Relaxed structures: VCr3B2

A uniaxial stress strained VCr3B2 along [001]. Positive strain is tensile. Indices refer to the conventional cell of the ordered crystal (Fmm2). On the tetragonal axes of the simpler crystal in which V and Cr aren't told apart, [001] is of the type <110>. The atoms and the rest of the lattice relaxed, so that the only stress is the imposed one.

VCr3B2 (Fmm2), relaxed in vdW-DF3-opt2 (Quantum ESPRESSO):
{"group": "Fmm2", "cell": {"a": 4.307, "b": 7.312, "c": 7.264}, "sites": [["B", "8b", 0.25, 0.25, 0.2519], ["Cr", "4a", 0, 0, 0.8296], ["Cr", "8c", 0, 0.1683, 0.5011], ["V", "4a", 0, 0, 0.1645]]}

VCr3B2 (Fmm2), relaxed in rVV10 (VASP):
{"group": "Fmm2", "cell": {"a": 4.335, "b": 7.367, "c": 7.327}, "sites": [["B", "8b", 0.25, 0.25, 0.2519], ["Cr", "4a", 0, 0, 0.8296], ["Cr", "8c", 0, 0.1683, 0.5011], ["V", "4a", 0, 0, 0.1646]]}

VCr3B2 (Fmm2), relaxed in r2SCAN+rVV10 (our DFT code):
{"group": "Fmm2", "cell": {"a": 4.285, "b": 7.306, "c": 7.262}, "sites": [["B", "8b", 0.25, 0.25, 0.2519], ["Cr", "4a", 0, 0, 0.8289], ["Cr", "8c", 0, 0.1689, 0.5012], ["V", "4a", 0, 0, 0.1648]]}

VCr3B2 (Fmm2), relaxed in HISS (our DFT code):
{"group": "Fmm2", "cell": {"a": 4.325, "b": 7.181, "c": 7.142}, "sites": [["B", "8b", 0.25, 0.25, 0.2526], ["Cr", "4a", 0, 0, 0.8268], ["Cr", "8c", 0, 0.1685, 0.5028], ["V", "4a", 0, 0, 0.1624]]}

VCr3B2 (Fmm2), relaxed in LDA (CP2K):
{"group": "Fmm2", "cell": {"a": 4.249, "b": 7.215, "c": 7.162}, "sites": [["B", "8b", 0.25, 0.25, 0.2521], ["Cr", "4a", 0, 0, 0.8299], ["Cr", "8c", 0, 0.1679, 0.5011], ["V", "4a", 0, 0, 0.1637]]}

VCr3B2 (Fmm2), -0.8% uniaxial strain along [001], relaxed in r2SCAN (our DFT code):
{"group": "Fmm2", "cell": {"a": 4.307, "b": 7.324, "c": 7.217}, "sites": [["B", "8b", 0.25, 0.25, 0.2519], ["Cr", "4a", 0, 0, 0.8287], ["Cr", "8c", 0, 0.1688, 0.5012], ["V", "4a", 0, 0, 0.165]]}

VCr3B2 (Fmm2), -0.8% uniaxial strain along [001], relaxed in PBEsol (our DFT code):
{"group": "Fmm2", "cell": {"a": 4.295, "b": 7.289, "c": 7.177}, "sites": [["B", "8b", 0.25, 0.25, 0.2519], ["Cr", "4a", 0, 0, 0.8296], ["Cr", "8c", 0, 0.168, 0.5011], ["V", "4a", 0, 0, 0.1644]]}

VCr3B2 (Fmm2), -0.8% uniaxial strain along [001], relaxed in vdW-DF3-opt2 (Quantum ESPRESSO):
{"group": "Fmm2", "cell": {"a": 4.321, "b": 7.318, "c": 7.206}, "sites": [["B", "8b", 0.25, 0.25, 0.2519], ["Cr", "4a", 0, 0, 0.8296], ["Cr", "8c", 0, 0.1679, 0.5011], ["V", "4a", 0, 0, 0.1646]]}

VCr3B2 (Fmm2), -0.8% uniaxial strain along [001], relaxed in r2SCAN+rVV10 (our DFT code):
{"group": "Fmm2", "cell": {"a": 4.301, "b": 7.31, "c": 7.204}, "sites": [["B", "8b", 0.25, 0.25, 0.2519], ["Cr", "4a", 0, 0, 0.8289], ["Cr", "8c", 0, 0.1685, 0.5012], ["V", "4a", 0, 0, 0.1648]]}

VCr3B2 (Fmm2), -0.8% uniaxial strain along [001], relaxed in HSE06 (our DFT code):
{"group": "Fmm2", "cell": {"a": 4.326, "b": 7.247, "c": 7.124}, "sites": [["B", "8b", 0.25, 0.25, 0.2522], ["Cr", "4a", 0, 0, 0.8274], ["Cr", "8c", 0, 0.1685, 0.502], ["V", "4a", 0, 0, 0.1641]]}

VCr3B2 (Fmm2), -0.8% uniaxial strain along [001], relaxed in LDA (CP2K):
{"group": "Fmm2", "cell": {"a": 4.263, "b": 7.221, "c": 7.105}, "sites": [["B", "8b", 0.25, 0.25, 0.2521], ["Cr", "4a", 0, 0, 0.8299], ["Cr", "8c", 0, 0.1675, 0.5011], ["V", "4a", 0, 0, 0.1638]]}

VCr3B2 (Fmm2), +0.8% uniaxial strain along [001], relaxed in r2SCAN (our DFT code):
{"group": "Fmm2", "cell": {"a": 4.278, "b": 7.316, "c": 7.333}, "sites": [["B", "8b", 0.25, 0.25, 0.2481], ["Cr", "4a", 0, 0, 0.6713], ["Cr", "8c", 0, 0.1696, 0.9988], ["V", "4a", 0, 0, 0.3349]]}

VCr3B2 (Fmm2), +0.8% uniaxial strain along [001], relaxed in PBEsol (our DFT code):
{"group": "Fmm2", "cell": {"a": 4.268, "b": 7.278, "c": 7.292}, "sites": [["B", "8b", 0.25, 0.25, 0.2481], ["Cr", "4a", 0, 0, 0.6703], ["Cr", "8c", 0, 0.1686, 0.9989], ["V", "4a", 0, 0, 0.3357]]}

VCr3B2 (Fmm2), +0.8% uniaxial strain along [001], relaxed in vdW-DF3-opt2 (Quantum ESPRESSO):
{"group": "Fmm2", "cell": {"a": 4.293, "b": 7.307, "c": 7.322}, "sites": [["B", "8b", 0.25, 0.25, 0.2481], ["Cr", "4a", 0, 0, 0.6704], ["Cr", "8c", 0, 0.1686, 0.9989], ["V", "4a", 0, 0, 0.3356]]}

VCr3B2 (Fmm2), +0.8% uniaxial strain along [001], relaxed in r2SCAN+rVV10 (our DFT code):
{"group": "Fmm2", "cell": {"a": 4.271, "b": 7.302, "c": 7.32}, "sites": [["B", "8b", 0.25, 0.25, 0.2481], ["Cr", "4a", 0, 0, 0.6711], ["Cr", "8c", 0, 0.1693, 0.9988], ["V", "4a", 0, 0, 0.3351]]}

VCr3B2 (Fmm2), +0.8% uniaxial strain along [001], relaxed in HSE06 (our DFT code):
{"group": "Fmm2", "cell": {"a": 4.3, "b": 7.24, "c": 7.239}, "sites": [["B", "8b", 0.25, 0.25, 0.2523], ["Cr", "4a", 0, 0, 0.8271], ["Cr", "8c", 0, 0.1695, 0.5021], ["V", "4a", 0, 0, 0.164]]}

VCr3B2 (Fmm2), +0.8% uniaxial strain along [001], relaxed in LDA (CP2K):
{"group": "Fmm2", "cell": {"a": 4.235, "b": 7.21, "c": 7.219}, "sites": [["B", "8b", 0.25, 0.25, 0.2479], ["Cr", "4a", 0, 0, 0.6701], ["Cr", "8c", 0, 0.1682, 0.9989], ["V", "4a", 0, 0, 0.3363]]}

VCr3B2 (Fmm2), +1.6% uniaxial strain along [001], relaxed in r2SCAN (our DFT code):
{"group": "Fmm2", "cell": {"a": 4.264, "b": 7.312, "c": 7.392}, "sites": [["B", "8b", 0.25, 0.25, 0.2481], ["Cr", "4a", 0, 0, 0.6713], ["Cr", "8c", 0, 0.1699, 0.9988], ["V", "4a", 0, 0, 0.3349]]}

VCr3B2 (Fmm2), +1.6% uniaxial strain along [001], relaxed in PBEsol (our DFT code):
{"group": "Fmm2", "cell": {"a": 4.255, "b": 7.273, "c": 7.35}, "sites": [["B", "8b", 0.25, 0.25, 0.2481], ["Cr", "4a", 0, 0, 0.6703], ["Cr", "8c", 0, 0.1689, 0.9989], ["V", "4a", 0, 0, 0.3357]]}

VCr3B2 (Fmm2), +1.6% uniaxial strain along [001], relaxed in vdW-DF3-opt2 (Quantum ESPRESSO):
{"group": "Fmm2", "cell": {"a": 4.281, "b": 7.302, "c": 7.38}, "sites": [["B", "8b", 0.25, 0.25, 0.2481], ["Cr", "4a", 0, 0, 0.6703], ["Cr", "8c", 0, 0.1689, 0.9989], ["V", "4a", 0, 0, 0.3356]]}

VCr3B2 (Fmm2), +1.6% uniaxial strain along [001], relaxed in rVV10 (VASP):
{"group": "Fmm2", "cell": {"a": 4.307, "b": 7.356, "c": 7.444}, "sites": [["B", "8b", 0.25, 0.25, 0.2481], ["Cr", "4a", 0, 0, 0.6703], ["Cr", "8c", 0, 0.169, 0.999], ["V", "4a", 0, 0, 0.3355]]}

VCr3B2 (Fmm2), +1.6% uniaxial strain along [001], relaxed in r2SCAN+rVV10 (our DFT code):
{"group": "Fmm2", "cell": {"a": 4.257, "b": 7.298, "c": 7.378}, "sites": [["B", "8b", 0.25, 0.25, 0.2481], ["Cr", "4a", 0, 0, 0.6711], ["Cr", "8c", 0, 0.1696, 0.9988], ["V", "4a", 0, 0, 0.3351]]}

VCr3B2 (Fmm2), +1.6% uniaxial strain along [001], relaxed in HISS (our DFT code):
{"group": "Fmm2", "cell": {"a": 4.304, "b": 7.176, "c": 7.254}, "sites": [["B", "8b", 0.25, 0.25, 0.2471], ["Cr", "4a", 0, 0, 0.6741], ["Cr", "8c", 0, 0.1692, 0.9968], ["V", "4a", 0, 0, 0.3381]]}

VCr3B2 (Fmm2), +1.6% uniaxial strain along [001], relaxed in HSE06 (our DFT code):
{"group": "Fmm2", "cell": {"a": 4.258, "b": 7.259, "c": 7.297}, "sites": [["B", "8b", 0.25, 0.25, 0.248], ["Cr", "4a", 0, 0, 0.6735], ["Cr", "8c", 0, 0.1715, 0.9981], ["V", "4a", 0, 0, 0.3343]]}

VCr3B2 (Fmm2), +1.6% uniaxial strain along [001], relaxed in LDA (CP2K):
{"group": "Fmm2", "cell": {"a": 4.221, "b": 7.205, "c": 7.277}, "sites": [["B", "8b", 0.25, 0.25, 0.2479], ["Cr", "4a", 0, 0, 0.6701], ["Cr", "8c", 0, 0.1686, 0.9989], ["V", "4a", 0, 0, 0.3364]]}

VCr3B2 (Fmm2), +1.6% uniaxial strain along [001], other dimensions held, relaxed in r2SCAN (our DFT code):
{"group": "Fmm2", "cell": {"a": 4.292, "b": 7.32, "c": 7.392}, "sites": [["B", "8b", 0.25, 0.25, 0.2481], ["Cr", "4a", 0, 0, 0.6714], ["Cr", "8c", 0, 0.1699, 0.9988], ["V", "4a", 0, 0, 0.3349]]}

VCr3B2 (Fmm2), +1.6% uniaxial strain along [001], other dimensions held, relaxed in PBEsol (our DFT code):
{"group": "Fmm2", "cell": {"a": 4.281, "b": 7.283, "c": 7.35}, "sites": [["B", "8b", 0.25, 0.25, 0.2481], ["Cr", "4a", 0, 0, 0.6705], ["Cr", "8c", 0, 0.169, 0.9989], ["V", "4a", 0, 0, 0.3356]]}

VCr3B2 (Fmm2), +1.6% uniaxial strain along [001], other dimensions held, relaxed in vdW-DF3-opt2 (Quantum ESPRESSO):
{"group": "Fmm2", "cell": {"a": 4.307, "b": 7.312, "c": 7.38}, "sites": [["B", "8b", 0.25, 0.25, 0.2481], ["Cr", "4a", 0, 0, 0.6705], ["Cr", "8c", 0, 0.169, 0.9989], ["V", "4a", 0, 0, 0.3355]]}

VCr3B2 (Fmm2), +1.6% uniaxial strain along [001], other dimensions held, relaxed in r2SCAN+rVV10 (our DFT code):
{"group": "Fmm2", "cell": {"a": 4.285, "b": 7.306, "c": 7.378}, "sites": [["B", "8b", 0.25, 0.25, 0.2481], ["Cr", "4a", 0, 0, 0.6712], ["Cr", "8c", 0, 0.1697, 0.9988], ["V", "4a", 0, 0, 0.3351]]}

VCr3B2 (Fmm2), +1.6% uniaxial strain along [001], other dimensions held, relaxed in HSE06 (our DFT code):
{"group": "Fmm2", "cell": {"a": 4.314, "b": 7.243, "c": 7.297}, "sites": [["B", "8b", 0.25, 0.25, 0.2477], ["Cr", "4a", 0, 0, 0.6731], ["Cr", "8c", 0, 0.1699, 0.9978], ["V", "4a", 0, 0, 0.3359]]}

VCr3B2 (Fmm2), +1.6% uniaxial strain along [001], other dimensions held, relaxed in LDA (CP2K):
{"group": "Fmm2", "cell": {"a": 4.249, "b": 7.215, "c": 7.277}, "sites": [["B", "8b", 0.25, 0.25, 0.2478], ["Cr", "4a", 0, 0, 0.6703], ["Cr", "8c", 0, 0.1686, 0.9989], ["V", "4a", 0, 0, 0.3363]]}
